Relaxed structures: Au3Ag7Al

One point defect at a time was put into Au3Ag7Al: Al-on-Au antisite; Ag-on-Au antisite. The perfect cell has 33 atoms. Its lattice was held, and the atoms relaxed.

Au3Ag7Al (P3), relaxed in r2SCAN:
{"group": "P3", "cell": {"a": 5.716, "c": 7.028}, "sites": [["Ag", "1a", 0, 0, 0.0014], ["Ag", "3d", 0.0011, 0.5006, 0.993], ["Ag", "3d", 0.3365, 0.1681, 0.6621], ["Al", "1b", "1/3", "2/3", 0.6348], ["Au", "3d", 0.1671, 0.3343, 0.3326]]}

Au3Ag7Al (P3), relaxed in PBEsol:
{"group": "P3", "cell": {"a": 5.659, "c": 6.938}, "sites": [["Ag", "1a", 0, 0, 0.9989], ["Ag", "3d", 0.0007, 0.5004, 0.9935], ["Ag", "3d", 0.3367, 0.1682, 0.6609], ["Al", "1b", "1/3", "2/3", 0.6415], ["Au", "3d", 0.1673, 0.8327, 0.3319]]}

A neutral Al-on-Au antisite in Au3Ag7Al (P3), 33-atom cell, relaxed in r2SCAN:
33
Lattice="5.7164 0 7.0281 -2.8582 4.9505 7.0281 -2.8582 -4.9505 7.0281" pbc="T T T"
Au -0.203 1.772 4.645
Au -1.43 -0.814 4.69
Au 1.458 -0.806 4.696
Ag 0.005 0.025 6.984
Ag 2.861 -0.001 7.033
Ag 1.421 2.482 7.041
Ag -1.429 -2.453 7.11
Ag 1.431 -2.469 7.092
Ag -1.445 2.497 7.076
Ag -0.006 -1.659 9.43
Ag 1.449 0.834 9.388
Ag 4.261 0.781 9.354
Ag -1.4 0.854 9.367
Ag -2.845 3.271 9.431
Ag -1.422 -4.105 9.459
Al -2.823 -1.67 9.468
Al 2.862 -1.678 9.611
Al 0.026 3.309 9.618
Au 2.987 -3.343 11.735
Au 1.408 -0.866 11.703
Au -1.633 -0.72 11.691
Au 0.007 1.642 11.729
Au 1.54 4.036 11.736
Al -4.33 -0.789 11.785
Ag -0.018 -0.014 14.029
Ag 1.432 -2.483 14.061
Ag -5.697 -0.007 14.059
Ag 2.848 0.006 14.07
Ag -2.866 0 14.163
Ag 1.398 2.471 14.17
Ag 0.069 -1.686 16.439
Ag -1.416 0.829 16.47
Ag 1.501 0.754 16.466

A neutral Al-on-Au antisite in Au3Ag7Al (P3), 33-atom cell, relaxed in PBEsol:
33
Lattice="5.6593 0 6.9376 -2.8296 4.9011 6.9376 -2.8296 -4.9011 6.9376" pbc="T T T"
Au -1.423 -0.806 4.634
Au 1.43 -0.801 4.637
Au -0.157 1.738 4.592
Ag 0.004 0.022 6.916
Ag 2.83 0 6.949
Ag -1.408 -2.434 6.998
Ag 1.416 -2.446 6.993
Ag -2.838 0.007 6.956
Ag -1.43 2.468 6.977
Ag 1.408 2.457 6.955
Ag -2.814 4.894 6.954
Ag -1.402 -4.069 9.328
Al -2.786 -1.659 9.307
Ag -0.002 -1.645 9.308
Ag -1.391 0.842 9.26
Ag 1.435 0.832 9.281
Ag 4.22 0.781 9.25
Ag -2.823 3.235 9.312
Al 2.832 -1.655 9.438
Al 0.022 3.273 9.445
Au -1.581 -0.74 11.544
Au 2.918 -3.296 11.586
Au 1.394 -0.843 11.562
Au 0 1.632 11.584
Au 1.491 4.02 11.588
Al -4.289 -0.782 11.651
Ag 1.414 -2.458 13.886
Ag -0.013 -0.013 13.875
Ag -2.836 0.003 13.957
Ag 1.391 2.444 13.973
Ag 0.072 -1.668 16.25
Ag 1.485 0.749 16.271
Ag -1.404 0.82 16.255

A neutral Ag-on-Au antisite in Au3Ag7Al (P3), 33-atom cell, relaxed in r2SCAN:
33
Lattice="5.7164 0 7.0281 -2.8582 4.9505 7.0281 -2.8582 -4.9505 7.0281" pbc="T T T"
Au -1.436 -0.826 4.69
Au 1.413 -0.841 4.692
Au -0.019 1.672 4.681
Ag -0.002 0.001 7.016
Ag -1.43 -2.48 7.076
Ag 1.439 -2.475 7.079
Ag -2.855 -0.006 7.074
Ag 2.855 -0.009 7.078
Ag -1.414 2.476 7.096
Ag 1.428 2.476 7.064
Ag -1.409 -4.126 9.411
Ag 0.012 -1.667 9.404
Ag -1.447 0.825 9.413
Ag 1.438 0.847 9.396
Ag 4.269 0.835 9.404
Ag -2.868 3.279 9.401
Al -2.83 -1.667 9.554
Al 2.862 -1.652 9.591
Al 0.001 3.3 9.6
Au 2.849 -3.289 11.721
Au -1.455 -0.833 11.713
Au 1.436 -0.805 11.714
Au -0.003 1.657 11.719
Au 1.412 4.141 11.718
Ag -4.301 -0.817 11.751
Ag 0.001 -0.002 14.04
Ag 2.857 -4.949 14.052
Ag 1.431 -2.473 14.098
Ag -2.85 -0.013 14.122
Ag 1.435 2.477 14.093
Ag 0.016 -1.66 16.438
Ag -1.43 0.834 16.435
Ag 1.448 0.817 16.437

A neutral Ag-on-Au antisite in Au3Ag7Al (P3), 33-atom cell, relaxed in PBEsol:
33
Lattice="5.6593 0 6.9376 -2.8296 4.9011 6.9376 -2.8296 -4.9011 6.9376" pbc="T T T"
Ag -0.001 0.001 0.009
Au -1.423 -0.818 4.635
Au 1.404 -0.83 4.636
Au -0.013 1.653 4.628
Ag -0.001 0.001 6.944
Ag -1.413 -2.455 6.979
Ag 1.422 -2.451 6.984
Ag -2.827 -0.003 6.981
Ag 2.827 -0.006 6.983
Ag -1.404 2.45 6.996
Ag 1.414 2.451 6.974
Ag -1.396 -4.082 9.295
Ag 0.009 -1.651 9.291
Ag -1.433 0.818 9.298
Ag 1.427 0.836 9.286
Ag 4.227 0.827 9.291
Ag -2.837 3.246 9.288
Al -2.808 -1.646 9.397
Al 2.833 -1.635 9.423
Al 0.002 3.266 9.429
Au 2.821 -3.256 11.573
Ag -4.254 -0.811 11.599
Au -1.436 -0.825 11.569
Au 1.422 -0.802 11.57
Au -0.004 1.641 11.573
Au 1.399 4.096 11.571
Ag 1.416 -2.449 13.915
Ag -2.823 -0.009 13.932
Ag 0.001 -0.001 13.878
Ag 1.421 2.452 13.91
Ag 0.014 -1.645 16.233
Ag -1.42 0.826 16.231
Ag 1.433 0.812 16.232
